Relaxed structures: Sc2InN3

In Sc2InN3, every Sc atom was replaced by Al, Ga or Y. Each began in the structure of Sc2InN3, and the atoms and the lattice relaxed within its symmetry.

Ga2InN3 (P-3m1), held on the lattice of Sc2InN3, relaxed in PBE (VASP):
{"group": "P-3m1", "cell": {"a": 3.255, "c": 7.87}, "sites": [["Ga", "2d", "1/3", "2/3", 0.3405], ["In", "1a", 0, 0, 0], ["N", "1b", 0, 0, 0.5], ["N", "2d", "1/3", "2/3", 0.8142]]}
